Relaxed structures: Ti2Ta2Co5Ni

A uniaxial stress strained Ti2Ta2Co5Ni along [001]. Positive strain is tensile. The atoms and the rest of the lattice relaxed, so that the only stress is the imposed one.

Ti2Ta2Co5Ni (P4mm), -2% uniaxial strain along [001], spin-polarized, relaxed in PBEsol (VASP):
{"group": "P4mm", "cell": {"a": 3.036, "c": 13.709}, "sites": [["Co", "1a", 0, 0, 0.0896], ["Co", "1a", 0, 0, 0.2931], ["Co", "1a", 0, 0, 0.4978], ["Co", "1a", 0, 0, 0.7095], ["Co", "1a", 0, 0, 0.9078], ["Ni", "1b", 0.5, 0.5, 0.9989], ["Ta", "1b", 0.5, 0.5, 0.1829], ["Ta", "1b", 0.5, 0.5, 0.6054], ["Ti", "1b", 0.5, 0.5, 0.3958], ["Ti", "1b", 0.5, 0.5, 0.8192]]}

Ti2Ta2Co5Ni (P4mm), -1% uniaxial strain along [001], spin-polarized, relaxed in PBEsol (VASP):
{"group": "P4mm", "cell": {"a": 3.021, "c": 13.849}, "sites": [["Co", "1a", 0, 0, 0.0883], ["Co", "1a", 0, 0, 0.2905], ["Co", "1a", 0, 0, 0.4958], ["Co", "1a", 0, 0, 0.713], ["Co", "1a", 0, 0, 0.9093], ["Ni", "1b", 0.5, 0.5, 0.999], ["Ta", "1b", 0.5, 0.5, 0.1815], ["Ta", "1b", 0.5, 0.5, 0.6077], ["Ti", "1b", 0.5, 0.5, 0.3943], ["Ti", "1b", 0.5, 0.5, 0.8206]]}

Ti2Ta2Co5Ni (P4mm), +1% uniaxial strain along [001], spin-polarized, relaxed in PBEsol (VASP):
{"group": "P4mm", "cell": {"a": 2.999, "c": 14.128}, "sites": [["Co", "1a", 0, 0, 0.0881], ["Co", "1a", 0, 0, 0.2899], ["Co", "1a", 0, 0, 0.4932], ["Co", "1a", 0, 0, 0.7155], ["Co", "1a", 0, 0, 0.9116], ["Ni", "1b", 0.5, 0.5, 0.9999], ["Ta", "1b", 0.5, 0.5, 0.1811], ["Ta", "1b", 0.5, 0.5, 0.6062], ["Ti", "1b", 0.5, 0.5, 0.3933], ["Ti", "1b", 0.5, 0.5, 0.8213]]}

Ti2Ta2Co5Ni (P4mm), +2% uniaxial strain along [001], spin-polarized, relaxed in PBEsol (VASP):
{"group": "P4mm", "cell": {"a": 2.988, "c": 14.268}, "sites": [["Co", "1a", 0, 0, 0.0865], ["Co", "1a", 0, 0, 0.2904], ["Co", "1a", 0, 0, 0.4941], ["Co", "1a", 0, 0, 0.7161], ["Co", "1a", 0, 0, 0.9113], ["Ni", "1b", 0.5, 0.5, 0.9991], ["Ta", "1b", 0.5, 0.5, 0.1803], ["Ta", "1b", 0.5, 0.5, 0.6069], ["Ti", "1b", 0.5, 0.5, 0.394], ["Ti", "1b", 0.5, 0.5, 0.8213]]}

Ti2Ta2Co5Ni (P4mm), +2% uniaxial strain along [001], other dimensions held, spin-polarized, relaxed in PBEsol (VASP):
{"group": "P4mm", "cell": {"a": 3.009, "c": 14.268}, "sites": [["Co", "1a", 0, 0, 0.087], ["Co", "1a", 0, 0, 0.2902], ["Co", "1a", 0, 0, 0.495], ["Co", "1a", 0, 0, 0.7152], ["Co", "1a", 0, 0, 0.9113], ["Ni", "1b", 0.5, 0.5, 0.999], ["Ta", "1b", 0.5, 0.5, 0.18], ["Ta", "1b", 0.5, 0.5, 0.6069], ["Ti", "1b", 0.5, 0.5, 0.394], ["Ti", "1b", 0.5, 0.5, 0.8214]]}
